Nb4ZnAlN2 (P-6m2)

This crystal was modelled from V4ZnAlN2 (P-6m2) by replacing V by Nb.

The DFT code relaxed the cell in r2SCAN, with the DFT code's soft PAW datasets, plane waves to 500 eV, Gaussian smearing of 0.1 eV. A copy was also relaxed with the hybrid HSE06 and PBEsol.

Computing times, on virtual CPUs of a shared AMD EPYC server
Method | k-points | One run
r2SCAN | 16×16×3 | 71 s on 1 CPU
PBEsol | 16×16×3 | 33 s on 1 CPU
r2SCAN+D3(BJ)-ATM+SOC | 16×16×3 | 2.4 min on 1 CPU
HSE06 | 13×13×3 | 32 s on 8 CPUs
HSEsol | 13×13×3 | 31 s on 8 CPUs
PBEsol+DMFT (w2dynamics) | 18×18×4 | not given
One run is the wall time to compute the 8-atom cell from scratch, at fixed geometry with those k-points, plus any analysis of its bands, orbitals and charges, which differs between methods. DMFT's k-points and times are for primitive cells, which can have fewer atoms, and one run covers its bands and all the iterations of its loop.

The resistivity is only the part that phonons cause in a perfect, ordered crystal, by the Boltzmann equation with harmonic phonons and no thermal expansion. In tests, half of 74 compounds measured 1.1 to 2 times r2SCAN's value, or 1.2 to 2.1 times PBEsol's, in part from their defects. A quarter measured more, carbides often several times as much, and a few about a third less than was computed. The mean over directions is the inverse of the mean conductivity, and is near a polycrystal's value. HSE06 tends to make a metal's bands too wide and its moments too large, so a GGA is often nearer to measurement. The density of states is a broadened average over interpolated bands, and can be 20% or more from the value at the Fermi level itself.

The crystal is hexagonal, P-6m2 (No. 187), with a = 3.007 Å, c = 14.289 Å. Its sites are N 2h (1/3, 2/3, 0.2491); Al 1b (0, 0, 1/2); Nb 2i (2/3, 1/3, 0.3424), 2g (0, 0, 0.1568); Zn 1e (2/3, 1/3, 0).

Property | r2SCAN | HSE06 | PBEsol
Formation energy (eV/atom) | −0.714 | −0.708 | −0.735
Volume per atom (Å³) | 13.99 | 14.04 | 13.93
Resistivity from phonons at 300 K (mean over directions), in μΩ cm | n/a | n/a | 40.1
Bulk modulus (GPa) | n/a | n/a | 179
Density of states at E_F (states/eV per atom) | 0.61 | 0.33 | 0.44
Shear modulus (GPa) | n/a | n/a | 98

It has no band gap in r2SCAN, and the states at the Fermi level are mainly Nb d. It has none in HSE06 or HSEsol either. Dynamical mean-field theory (PBEsol+DMFT in w2dynamics; U = 3.1 eV and J = 0.48 eV on Nb d; a static U of 6 eV on N p) describes the paramagnet at 600 K. Such results depend on U and J, and some true Mott insulators stay metals. The paramagnet is a Fermi liquid. It has a mass enhancement of 1.1 and no large unscreened d moment.

At 0 K, r2SCAN finds an imaginary vibration in a supercell of 400 atoms, which may only come from too few k-points, though PBEsol finds no imaginary vibration in a supercell of 400 atoms.